Relaxed structures: ScCrO4

In ScCrO4, one Cr atom in 6 was replaced by V, Mn or Mo. All runs used one cell of 36 atoms, in which the atoms and the lattice relaxed.

ScCrO4 (Cmcm), spin-polarized, relaxed in r2SCAN:
{"group": "Cmcm", "cell": {"a": 5.619, "b": 8.403, "c": 6.568}, "sites": [["Cr", "4c", 0, 0.3597, 0.75], ["O", "8f", 0, 0.2431, 0.5475], ["O", "8g", 0.2418, 0.0258, 0.25], ["Sc", "4a", 0, 0, 0]]}

V substituting for Cr in ScCrO4 (Cmcm), 1 in 6, spin-polarized, relaxed in r2SCAN:
{"group": "C2", "cell": {"a": 14.242, "b": 8.373, "c": 8.639, "beta": 115.93}, "sites": [["Cr", "2a", 0, 0.9448, 0], ["Cr", "4c", 0.1669, 0.2234, 0.8332], ["Cr", "4c", 0.1675, 0.4434, 0.3344], ["O", "4c", 0.0667, 0.8263, 0.9318], ["O", "4c", 0.0693, 0.8385, 0.4321], ["O", "4c", 0.0798, 0.1095, 0.6605], ["O", "4c", 0.0809, 0.5567, 0.1604], ["O", "4c", 0.0848, 0.0606, 0.1711], ["O", "4c", 0.0873, 0.6071, 0.6743], ["O", "4c", 0.0963, 0.3348, 0.9001], ["O", "4c", 0.0999, 0.3305, 0.406], ["O", "4c", 0.2341, 0.3313, 0.2603], ["O", "4c", 0.2377, 0.3378, 0.7696], ["O", "4c", 0.2463, 0.6081, 0.996], ["O", "4c", 0.2474, 0.0584, 0.4913], ["Sc", "4c", 0.0825, 0.5811, 0.9164], ["Sc", "4c", 0.0838, 0.0843, 0.4177], ["Sc", "4c", 0.2496, 0.0845, 0.2477], ["V", "2b", 0, 0.723, 0.5]]}

V substituting for Cr in ScCrO4 (Cmcm), 1 in 6, spin-polarized, relaxed in PBEsol:
{"group": "C2", "cell": {"a": 14.217, "b": 8.377, "c": 8.613, "beta": 116.03}, "sites": [["Cr", "2a", 0, 0.943, 0], ["Cr", "4c", 0.1668, 0.2237, 0.8333], ["Cr", "4c", 0.1675, 0.4438, 0.3334], ["O", "4c", 0.0687, 0.8394, 0.4308], ["O", "4c", 0.0688, 0.8271, 0.9337], ["O", "4c", 0.0801, 0.1106, 0.6598], ["O", "4c", 0.0802, 0.557, 0.1608], ["O", "4c", 0.086, 0.058, 0.1722], ["O", "4c", 0.0874, 0.6074, 0.6747], ["O", "4c", 0.0987, 0.3385, 0.9023], ["O", "4c", 0.0995, 0.3275, 0.4013], ["O", "4c", 0.2346, 0.3279, 0.2638], ["O", "4c", 0.2355, 0.339, 0.7659], ["O", "4c", 0.2469, 0.0584, 0.4935], ["O", "4c", 0.2473, 0.6088, 0.9949], ["Sc", "4c", 0.0831, 0.0839, 0.4161], ["Sc", "4c", 0.0834, 0.5824, 0.9166], ["Sc", "4c", 0.2498, 0.0832, 0.2493], ["V", "2b", 0, 0.7235, 0.5]]}

Mn substituting for Cr in ScCrO4 (Cmcm), 1 in 6, spin-polarized, relaxed in r2SCAN:
{"group": "C2", "cell": {"a": 14.261, "b": 8.345, "c": 8.633, "beta": 116.13}, "sites": [["Cr", "2a", 0, 0.9418, 0], ["Cr", "4c", 0.1665, 0.4452, 0.3327], ["Cr", "4c", 0.1671, 0.2236, 0.8338], ["Mn", "2b", 0, 0.7212, 0.5], ["O", "4c", 0.0678, 0.8343, 0.4299], ["O", "4c", 0.0715, 0.8336, 0.9331], ["O", "4c", 0.0798, 0.5605, 0.1611], ["O", "4c", 0.081, 0.1087, 0.6601], ["O", "4c", 0.0856, 0.6072, 0.6713], ["O", "4c", 0.0873, 0.0565, 0.174], ["O", "4c", 0.0976, 0.3278, 0.3975], ["O", "4c", 0.1005, 0.3387, 0.9057], ["O", "4c", 0.2344, 0.336, 0.7614], ["O", "4c", 0.2352, 0.3284, 0.2669], ["O", "4c", 0.2466, 0.0595, 0.4963], ["O", "4c", 0.2473, 0.6093, 0.9918], ["Sc", "4c", 0.0818, 0.0819, 0.4152], ["Sc", "4c", 0.0837, 0.5844, 0.9162], ["Sc", "4c", 0.2498, 0.083, 0.2517]]}

Mn substituting for Cr in ScCrO4 (Cmcm), 1 in 6, spin-polarized, relaxed in PBEsol:
{"group": "C2", "cell": {"a": 14.228, "b": 8.351, "c": 8.613, "beta": 116.18}, "sites": [["Cr", "2a", 0, 0.9443, 0], ["Cr", "4c", 0.1667, 0.4436, 0.3331], ["Cr", "4c", 0.1668, 0.2236, 0.8335], ["Mn", "2b", 0, 0.7214, 0.5], ["O", "4c", 0.0683, 0.8365, 0.4314], ["O", "4c", 0.0688, 0.829, 0.9332], ["O", "4c", 0.0801, 0.5579, 0.1606], ["O", "4c", 0.0802, 0.1094, 0.6603], ["O", "4c", 0.0864, 0.0584, 0.1731], ["O", "4c", 0.0867, 0.6088, 0.6734], ["O", "4c", 0.0985, 0.3393, 0.9015], ["O", "4c", 0.0992, 0.3267, 0.401], ["O", "4c", 0.2346, 0.3291, 0.2636], ["O", "4c", 0.235, 0.3393, 0.7655], ["O", "4c", 0.2468, 0.6092, 0.9937], ["O", "4c", 0.2469, 0.0575, 0.4937], ["Sc", "4c", 0.0829, 0.0809, 0.417], ["Sc", "4c", 0.0831, 0.5839, 0.9158], ["Sc", "4c", 0.2497, 0.5841, 0.7494]]}

Mo substituting for Cr in ScCrO4 (Cmcm), 1 in 6, spin-polarized, relaxed in r2SCAN:
{"group": "C2", "cell": {"a": 14.267, "b": 8.4, "c": 8.67, "beta": 115.63}, "sites": [["Cr", "2a", 0, 0.9405, 0], ["Cr", "4c", 0.1669, 0.2243, 0.8326], ["Cr", "4c", 0.1697, 0.4471, 0.3373], ["Mo", "2b", 0, 0.7225, 0.5], ["O", "4c", 0.0681, 0.8216, 0.934], ["O", "4c", 0.0709, 0.843, 0.4282], ["O", "4c", 0.0785, 0.5576, 0.1617], ["O", "4c", 0.0799, 0.1106, 0.6586], ["O", "4c", 0.0826, 0.0583, 0.1701], ["O", "4c", 0.0887, 0.6035, 0.6768], ["O", "4c", 0.0962, 0.33, 0.903], ["O", "4c", 0.0974, 0.3366, 0.4072], ["O", "4c", 0.2336, 0.3241, 0.2638], ["O", "4c", 0.2381, 0.3328, 0.7659], ["O", "4c", 0.2449, 0.0618, 0.4879], ["O", "4c", 0.2476, 0.6061, 0.9964], ["Sc", "4c", 0.0838, 0.1013, 0.4173], ["Sc", "4c", 0.0867, 0.5771, 0.9307], ["Sc", "4c", 0.2421, 0.0827, 0.2406]]}

Mo substituting for Cr in ScCrO4 (Cmcm), 1 in 6, spin-polarized, relaxed in PBEsol:
{"group": "C2", "cell": {"a": 14.244, "b": 8.409, "c": 8.64, "beta": 115.71}, "sites": [["Cr", "2a", 0, 0.9379, 0], ["Cr", "4c", 0.1665, 0.2226, 0.8325], ["Cr", "4c", 0.1693, 0.4457, 0.3364], ["Mo", "2b", 0, 0.7237, 0.5], ["O", "4c", 0.0695, 0.8218, 0.9337], ["O", "4c", 0.0712, 0.8444, 0.428], ["O", "4c", 0.079, 0.5564, 0.1629], ["O", "4c", 0.0793, 0.1106, 0.6579], ["O", "4c", 0.0838, 0.0563, 0.1722], ["O", "4c", 0.089, 0.6048, 0.677], ["O", "4c", 0.0982, 0.335, 0.4062], ["O", "4c", 0.0984, 0.3371, 0.9025], ["O", "4c", 0.2341, 0.3233, 0.2668], ["O", "4c", 0.2359, 0.3382, 0.7663], ["O", "4c", 0.2453, 0.0603, 0.4907], ["O", "4c", 0.2482, 0.6064, 0.9963], ["Sc", "4c", 0.0835, 0.099, 0.4155], ["Sc", "4c", 0.0872, 0.578, 0.9299], ["Sc", "4c", 0.2418, 0.0793, 0.2406]]}
